Relaxed structures: NbSiAs

Films of NbSiAs with (100) faces were cut to different thicknesses. Each has the bulk's composition, and bare surfaces. The in-plane lattice was held at the bulk's, and all atoms relaxed.

NbSiAs (P4/nmm), relaxed in PBEsol (GPAW):
{"group": "P4/nmm", "origin": 2, "cell": {"a": 3.475, "c": 7.877}, "sites": [["As", "2c", 0.25, 0.25, 0.3887], ["Nb", "2c", 0.25, 0.25, 0.7454], ["Si", "2a", 0.25, 0.75, 0]]}

NbSiAs (P4/nmm), relaxed in r2SCAN+D3(BJ)-ATM (our DFT code):
{"group": "P4/nmm", "origin": 2, "cell": {"a": 3.489, "c": 7.893}, "sites": [["As", "2c", 0.25, 0.25, 0.3871], ["Nb", "2c", 0.25, 0.25, 0.7456], ["Si", "2a", 0.25, 0.75, 0]]}

The (100) surface of NbSiAs (P4/nmm), 5.2 Å film, relaxed in PBEsol (GPAW):
9
Lattice="3.4751 0 0 0 7.8769 0 0 0 16.4743" pbc="T T F"
Si 0 0.108 6.503
Nb 1.738 2.02 6.602
As 1.738 4.692 6.586
Si 1.738 0.02 8.237
As 0 3.078 8.237
Nb 0 5.837 8.237
Nb 1.738 2.02 9.872
As 1.738 4.692 9.888
Si 0 0.108 9.971

The (100) surface of NbSiAs (P4/nmm), 5.2 Å film, relaxed in r2SCAN+D3(BJ)-ATM (our DFT code):
9
Lattice="3.4894 0 0 0 7.893 0 0 0 16.4743" pbc="T T F"
Si 0 0.12 6.512
Nb 1.745 2.016 6.597
As 1.745 4.705 6.568
Si 1.745 0.015 8.237
As 0 3.081 8.237
Nb 0 5.842 8.237
Nb 1.745 2.016 9.877
As 1.745 4.705 9.907
Si 0 0.12 9.963

The (100) surface of NbSiAs (P4/nmm), 6.9 Å film, relaxed in PBEsol (GPAW):
12
Lattice="3.4751 0 0 0 7.8769 0 0 0 18.2115" pbc="T T F"
Si 0 0.07 6.501
Nb 1.738 2.001 6.626
As 1.738 4.671 6.591
As 0 3.114 8.194
Nb 0 5.848 8.234
Si 1.738 7.872 8.206
Si 0 0.005 10.006
Nb 1.738 2.029 9.978
As 1.738 4.762 10.017
As 0 3.206 11.621
Nb 0 5.875 11.586
Si 1.738 7.807 11.711

The (100) surface of NbSiAs (P4/nmm), 6.9 Å film, relaxed in r2SCAN+D3(BJ)-ATM (our DFT code):
12
Lattice="3.4894 0 0 0 7.893 0 0 0 18.2115" pbc="T T F"
Si 0 0.086 6.514
Nb 1.745 2.004 6.614
As 1.745 4.686 6.573
As 0 3.108 8.188
Nb 0 5.857 8.22
Si 1.745 7.89 8.205
Si 0 0.003 10.007
Nb 1.745 2.036 9.992
As 1.745 4.785 10.023
As 0 3.207 11.639
Nb 0 5.889 11.598
Si 1.745 7.807 11.698

The (100) surface of NbSiAs (P4/nmm), 8.7 Å film, relaxed in PBEsol (GPAW):
15
Lattice="3.4751 0 0 0 7.8769 0 0 0 19.9487" pbc="T T F"
Si 0 0.073 6.485
Nb 1.738 2.01 6.629
As 1.738 4.688 6.6
Si 1.738 0.014 8.195
As 0 3.098 8.198
Nb 0 5.856 8.247
Si 0 0.028 9.974
Nb 1.738 2.018 9.974
As 1.738 4.802 9.974
Nb 0 5.856 11.701
Si 1.738 0.014 11.753
As 0 3.098 11.75
Nb 1.738 2.01 13.32
As 1.738 4.688 13.349
Si 0 0.073 13.464

The (100) surface of NbSiAs (P4/nmm), 8.7 Å film, relaxed in r2SCAN+D3(BJ)-ATM (our DFT code):
15
Lattice="3.4894 0 0 0 7.893 0 0 0 19.9487" pbc="T T F"
Si 0 0.081 6.492
Nb 1.745 2.009 6.615
As 1.745 4.7 6.574
Si 1.745 0.015 8.193
As 0 3.095 8.184
Nb 0 5.864 8.232
Si 0 0.028 9.974
Nb 1.745 2.022 9.974
As 1.745 4.826 9.974
Nb 0 5.864 11.717
Si 1.745 0.015 11.756
As 0 3.095 11.765
Nb 1.745 2.009 13.333
As 1.745 4.7 13.375
Si 0 0.081 13.457

The (100) surface of NbSiAs (P4/nmm), 10.4 Å film, relaxed in PBEsol (GPAW):
18
Lattice="3.4751 0 0 0 7.8769 0 0 0 21.6859" pbc="T T F"
Si 0 0.069 6.491
Nb 1.738 1.993 6.648
As 1.738 4.669 6.617
As 0 3.098 8.212
Si 1.738 7.865 8.193
Nb 0 5.846 8.257
Si 0 0.005 9.966
Nb 1.738 2 9.982
As 1.738 4.788 9.985
As 0 3.089 11.701
Nb 0 5.877 11.704
Si 1.738 7.872 11.72
Nb 1.738 2.031 13.429
Si 0 0.011 13.493
As 1.738 4.779 13.474
Nb 0 5.884 15.038
As 0 3.207 15.069
Si 1.738 7.808 15.195

The (100) surface of NbSiAs (P4/nmm), 10.4 Å film, relaxed in r2SCAN+D3(BJ)-ATM (our DFT code):
18
Lattice="3.4894 0 0 0 7.893 0 0 0 21.6859" pbc="T T F"
Si 0 0.077 6.495
Nb 1.745 1.991 6.627
As 1.745 4.682 6.587
As 0 3.095 8.191
Nb 0 5.854 8.238
Si 1.745 7.883 8.188
Si 0 0.006 9.966
Nb 1.745 2.005 9.978
As 1.745 4.811 9.981
As 0 3.082 11.705
Nb 0 5.888 11.708
Si 1.745 7.887 11.72
Nb 1.745 2.039 13.448
Si 0 0.01 13.498
As 1.745 4.798 13.495
As 0 3.211 15.099
Nb 0 5.902 15.059
Si 1.745 7.816 15.19
